Relaxed structures: LiO8

In LiO8, one Li atom in 4 was replaced by Na or K. All runs used one cell of 36 atoms, in which the atoms and the lattice relaxed.

LiO8 (P-1), relaxed in r2SCAN+D3(BJ) (our DFT code):
{"group": "P-1", "cell": {"a": 4.066, "b": 4.918, "c": 4.932, "alpha": 70.94, "beta": 74.54, "gamma": 79.83}, "sites": [["Li", "1b", 0, 0, 0.5], ["O", "2i", 0.3408, 0.7186, 0.7276], ["O", "2i", 0.3412, 0.257, 0.8101], ["O", "2i", 0.3429, 0.3065, 0.3384], ["O", "2i", 0.3468, 0.7699, 0.244]]}

LiO8 (P-1), relaxed in HSE06+D3(BJ) (our DFT code):
{"group": "P-1", "cell": {"a": 4.122, "b": 4.895, "c": 5.057, "alpha": 75.49, "beta": 73.15, "gamma": 77.79}, "sites": [["Li", "1b", 0, 0, 0.5], ["O", "2i", 0.3433, 0.3019, 0.3618], ["O", "2i", 0.3441, 0.7316, 0.7098], ["O", "2i", 0.3459, 0.3089, 0.8147], ["O", "2i", 0.3463, 0.7342, 0.2424]]}

Na substituting for Li in LiO8 (P-1), 1 in 4, relaxed in r2SCAN+D3(BJ) (our DFT code):
{"group": "P-1", "cell": {"a": 6.519, "b": 7.21, "c": 8.667, "alpha": 102.83, "beta": 107.3, "gamma": 91.31}, "sites": [["Li", "1d", 0.5, 0, 0], ["Li", "2i", 0.007, 0.2443, 0.7437], ["Na", "1h", 0.5, 0.5, 0.5], ["O", "2i", 0.0124, 0.5417, 0.7074], ["O", "2i", 0.0241, 0.977, 0.8072], ["O", "2i", 0.0625, 0.7301, 0.515], ["O", "2i", 0.0729, 0.2334, 0.0058], ["O", "2i", 0.1398, 0.3868, 0.3728], ["O", "2i", 0.1729, 0.9107, 0.897], ["O", "2i", 0.2153, 0.6581, 0.5937], ["O", "2i", 0.2207, 0.1665, 0.0938], ["O", "2i", 0.2815, 0.074, 0.6561], ["O", "2i", 0.2827, 0.601, 0.1388], ["O", "2i", 0.331, 0.8558, 0.3405], ["O", "2i", 0.3337, 0.3382, 0.8636], ["O", "2i", 0.4248, 0.0017, 0.7425], ["O", "2i", 0.429, 0.5316, 0.2253], ["O", "2i", 0.4789, 0.2698, 0.9541], ["O", "2i", 0.4801, 0.7881, 0.4288]]}

Na substituting for Li in LiO8 (P-1), 1 in 4, relaxed in rVV10 (our DFT code):
{"group": "P-1", "cell": {"a": 6.47, "b": 7.286, "c": 8.818, "alpha": 75.85, "beta": 74.21, "gamma": 88.55}, "sites": [["Li", "1c", 0, 0.5, 0], ["Li", "2i", 0.4974, 0.2521, 0.7524], ["Na", "1b", 0, 0, 0.5], ["O", "2i", 0.0163, 0.2274, 0.9536], ["O", "2i", 0.0185, 0.71, 0.4347], ["O", "2i", 0.074, 0.497, 0.7425], ["O", "2i", 0.0749, 0.9722, 0.2288], ["O", "2i", 0.1653, 0.1531, 0.869], ["O", "2i", 0.1714, 0.6344, 0.3545], ["O", "2i", 0.2219, 0.4179, 0.6624], ["O", "2i", 0.2268, 0.8976, 0.1477], ["O", "2i", 0.275, 0.3362, 0.0913], ["O", "2i", 0.2843, 0.8391, 0.5884], ["O", "2i", 0.3281, 0.5999, 0.8879], ["O", "2i", 0.3516, 0.1112, 0.3719], ["O", "2i", 0.4272, 0.2631, 0.0091], ["O", "2i", 0.442, 0.765, 0.5129], ["O", "2i", 0.4807, 0.5263, 0.8055], ["O", "2i", 0.4915, 0.9641, 0.7036]]}

Na substituting for Li in LiO8 (P-1), 1 in 4, relaxed in HSE06+D3(BJ) (our DFT code):
{"group": "P-1", "cell": {"a": 6.551, "b": 7.488, "c": 9.063, "alpha": 99.58, "beta": 108.79, "gamma": 95.36}, "sites": [["Li", "1d", 0.5, 0, 0], ["Li", "2i", 0.007, 0.2813, 0.7147], ["Na", "1h", 0.5, 0.5, 0.5], ["O", "2i", 0.0202, 0.985, 0.8226], ["O", "2i", 0.0251, 0.5503, 0.7024], ["O", "2i", 0.0691, 0.2156, 0.9966], ["O", "2i", 0.0738, 0.7296, 0.5221], ["O", "2i", 0.1264, 0.3833, 0.3787], ["O", "2i", 0.167, 0.9258, 0.9105], ["O", "2i", 0.2164, 0.1616, 0.0867], ["O", "2i", 0.224, 0.6615, 0.6015], ["O", "2i", 0.2864, 0.0705, 0.6651], ["O", "2i", 0.2867, 0.6033, 0.1414], ["O", "2i", 0.3252, 0.8273, 0.3144], ["O", "2i", 0.3293, 0.3066, 0.8441], ["O", "2i", 0.4274, 0.0109, 0.7542], ["O", "2i", 0.4324, 0.5435, 0.2273], ["O", "2i", 0.4726, 0.2491, 0.9369], ["O", "2i", 0.4762, 0.7761, 0.4073]]}

Na substituting for Li in LiO8 (P-1), 1 in 4, relaxed in LDA (SIESTA):
{"group": "P-1", "cell": {"a": 6.206, "b": 6.967, "c": 8.378, "alpha": 74.36, "beta": 74.66, "gamma": 88.06}, "sites": [["Li", "1c", 0, 0.5, 0], ["Li", "2i", 0.4991, 0.2515, 0.7506], ["Na", "1b", 0, 0, 0.5], ["O", "2i", 0.0099, 0.7062, 0.4396], ["O", "2i", 0.0102, 0.2208, 0.9562], ["O", "2i", 0.07, 0.5011, 0.7358], ["O", "2i", 0.0713, 0.9828, 0.223], ["O", "2i", 0.1641, 0.1442, 0.8698], ["O", "2i", 0.1668, 0.6267, 0.3588], ["O", "2i", 0.2231, 0.4192, 0.6545], ["O", "2i", 0.2279, 0.906, 0.1399], ["O", "2i", 0.2757, 0.3327, 0.0991], ["O", "2i", 0.2815, 0.8331, 0.5964], ["O", "2i", 0.3316, 0.6081, 0.8863], ["O", "2i", 0.349, 0.1145, 0.3731], ["O", "2i", 0.4331, 0.2574, 0.0153], ["O", "2i", 0.4436, 0.7567, 0.5186], ["O", "2i", 0.4893, 0.5319, 0.8028], ["O", "2i", 0.4896, 0.9624, 0.7052]]}

K substituting for Li in LiO8 (P-1), 1 in 4, relaxed in r2SCAN+D3(BJ) (our DFT code):
{"group": "P-1", "cell": {"a": 7.188, "b": 7.992, "c": 8.529, "alpha": 65.21, "beta": 80.41, "gamma": 65.77}, "sites": [["K", "1e", 0.5, 0.5, 0], ["Li", "1b", 0, 0, 0.5], ["Li", "2i", 0.2903, 0.2729, 0.6413], ["O", "2i", 0.0376, 0.027, 0.7249], ["O", "2i", 0.0659, 0.1623, 0.7398], ["O", "2i", 0.11, 0.2914, 0.1639], ["O", "2i", 0.1471, 0.4232, 0.1705], ["O", "2i", 0.1485, 0.5927, 0.4988], ["O", "2i", 0.1701, 0.4204, 0.8056], ["O", "2i", 0.1836, 0.7187, 0.5216], ["O", "2i", 0.1992, 0.793, 0.105], ["O", "2i", 0.2005, 0.5605, 0.8085], ["O", "2i", 0.2293, 0.9214, 0.1238], ["O", "2i", 0.2639, 0.0802, 0.4187], ["O", "2i", 0.2975, 0.2145, 0.4284], ["O", "2i", 0.4049, 0.5676, 0.3173], ["O", "2i", 0.4321, 0.7, 0.3357], ["O", "2i", 0.4375, 0.8405, 0.7176], ["O", "2i", 0.4681, 0.9723, 0.7384]]}

K substituting for Li in LiO8 (P-1), 1 in 4, relaxed in rVV10 (our DFT code):
{"group": "P-1", "cell": {"a": 7.287, "b": 8.063, "c": 8.458, "alpha": 64.73, "beta": 79.8, "gamma": 66.51}, "sites": [["K", "1e", 0.5, 0.5, 0], ["Li", "1b", 0, 0, 0.5], ["Li", "2i", 0.2856, 0.2804, 0.6454], ["O", "2i", 0.0344, 0.0236, 0.7422], ["O", "2i", 0.0619, 0.1628, 0.7533], ["O", "2i", 0.1143, 0.2887, 0.1556], ["O", "2i", 0.1475, 0.5946, 0.4962], ["O", "2i", 0.1524, 0.422, 0.1614], ["O", "2i", 0.1647, 0.4197, 0.8179], ["O", "2i", 0.1827, 0.7238, 0.5177], ["O", "2i", 0.1966, 0.5611, 0.8195], ["O", "2i", 0.2027, 0.7921, 0.0871], ["O", "2i", 0.2332, 0.9251, 0.1004], ["O", "2i", 0.2651, 0.0742, 0.4291], ["O", "2i", 0.2978, 0.213, 0.4347], ["O", "2i", 0.4078, 0.5654, 0.3152], ["O", "2i", 0.4329, 0.8462, 0.7168], ["O", "2i", 0.4357, 0.7018, 0.3298], ["O", "2i", 0.4674, 0.9794, 0.7332]]}

K substituting for Li in LiO8 (P-1), 1 in 4, relaxed in HSE06+D3(BJ) (our DFT code):
{"group": "P-1", "cell": {"a": 7.182, "b": 8.174, "c": 8.304, "alpha": 69.22, "beta": 68.42, "gamma": 82.23}, "sites": [["K", "1c", 0, 0.5, 0], ["Li", "1f", 0.5, 0, 0.5], ["Li", "2i", 0.1742, 0.8228, 0.304], ["O", "2i", 0.0061, 0.72, 0.5678], ["O", "2i", 0.0431, 0.7727, 0.6769], ["O", "2i", 0.08, 0.1477, 0.7938], ["O", "2i", 0.1162, 0.1799, 0.9107], ["O", "2i", 0.2101, 0.0787, 0.2843], ["O", "2i", 0.2617, 0.1171, 0.3907], ["O", "2i", 0.2638, 0.3587, 0.5908], ["O", "2i", 0.2961, 0.7231, 0.9411], ["O", "2i", 0.3016, 0.3881, 0.7055], ["O", "2i", 0.3351, 0.9863, 0.7649], ["O", "2i", 0.338, 0.761, 0.0527], ["O", "2i", 0.3617, 0.3033, 0.0724], ["O", "2i", 0.3736, 0.0294, 0.8718], ["O", "2i", 0.4086, 0.3365, 0.1806], ["O", "2i", 0.4184, 0.7311, 0.3713], ["O", "2i", 0.4625, 0.7592, 0.4902]]}
